Relaxed structures: BP

One point defect at a time was put into BP: B vacancy; P vacancy; B-on-P antisite. The perfect cell has 48 atoms. Its lattice was held, and the atoms relaxed.

A neutral B vacancy in BP (P63mc), 48-atom cell, spin-polarized, relaxed in PBEsol (VASP):
{"group": "R3", "cell": {"a": 11.016, "c": 15.826}, "sites": [["B", "3a", 0, 0, 0.668], ["B", "3a", 0, 0, 0.9998], ["B", "9b", 0.0001, 0.5005, 0.334], ["B", "9b", 0.0002, 0.3331, 0.5004], ["B", "9b", 0.0007, 0.8328, 0.1667], ["B", "9b", 0.0041, 0.5019, 0.0009], ["B", "9b", 0.1645, 0.1643, 0.5014], ["B", "9b", 0.1662, 0.667, 0.5004], ["B", "9b", 0.1679, 0.3375, 0.0004], ["P", "3a", 0, 0, 0.1232], ["P", "3a", 0, 0, 0.4538], ["P", "3a", 0, 0, 0.792], ["P", "9b", 0.0001, 0.333, 0.6248], ["P", "9b", 0.0002, 0.8384, 0.2896], ["P", "9b", 0.0012, 0.8323, 0.9578], ["P", "9b", 0.0018, 0.5013, 0.1252], ["P", "9b", 0.1661, 0.6679, 0.2917], ["P", "9b", 0.1666, 0.3336, 0.7916], ["P", "9b", 0.1675, 0.8325, 0.1248]]}

A neutral P vacancy in BP (P63mc), 48-atom cell, spin-polarized, relaxed in PBEsol (VASP):
{"group": "R3", "cell": {"a": 11.016, "c": 15.826}, "sites": [["B", "3a", 0, 0, 0], ["B", "3a", 0, 0, 0.3263], ["B", "3a", 0, 0, 0.6681], ["B", "9b", 0.0003, 0.4998, 0.0002], ["B", "9b", 0.0006, 0.4999, 0.3335], ["B", "9b", 0.0013, 0.3335, 0.8338], ["B", "9b", 0.0018, 0.8325, 0.1666], ["B", "9b", 0.162, 0.6667, 0.1698], ["B", "9b", 0.1663, 0.6683, 0.5005], ["B", "9b", 0.1667, 0.8326, 0.9998], ["P", "3a", 0, 0, 0.1246], ["P", "3a", 0, 0, 0.7922], ["P", "9b", 0.0002, 0.5013, 0.458], ["P", "9b", 0.0005, 0.8345, 0.2919], ["P", "9b", 0.0005, 0.3336, 0.9582], ["P", "9b", 0.0043, 0.5004, 0.1244], ["P", "9b", 0.1662, 0.6669, 0.6249], ["P", "9b", 0.1664, 0.1661, 0.6245], ["P", "9b", 0.1675, 0.3378, 0.1241]]}

A neutral B-on-P antisite in BP (P63mc), 48-atom cell, relaxed in PBEsol (VASP):
{"group": "R3", "cell": {"a": 11.016, "c": 15.826}, "sites": [["B", "3a", 0, 0, 0.0003], ["B", "3a", 0, 0, 0.3426], ["B", "3a", 0, 0, 0.4547], ["B", "3a", 0, 0, 0.6682], ["B", "9b", 0.0001, 0.8462, 0.4982], ["B", "9b", 0.0001, 0.3336, 0.1669], ["B", "9b", 0.0012, 0.5008, 0.3335], ["B", "9b", 0.0014, 0.8331, 0.1677], ["B", "9b", 0.1662, 0.6682, 0.5005], ["B", "9b", 0.1666, 0.8329, 0.3335], ["B", "9b", 0.167, 0.8328, 0.0007], ["P", "3a", 0, 0, 0.1247], ["P", "3a", 0, 0, 0.7916], ["P", "9b", 0, 0.5004, 0.4579], ["P", "9b", 0, 0.3332, 0.2913], ["P", "9b", 0.0004, 0.8359, 0.2924], ["P", "9b", 0.0047, 0.5026, 0.1244], ["P", "9b", 0.1652, 0.1649, 0.6226], ["P", "9b", 0.1659, 0.6667, 0.6247], ["P", "9b", 0.1687, 0.8307, 0.1249]]}
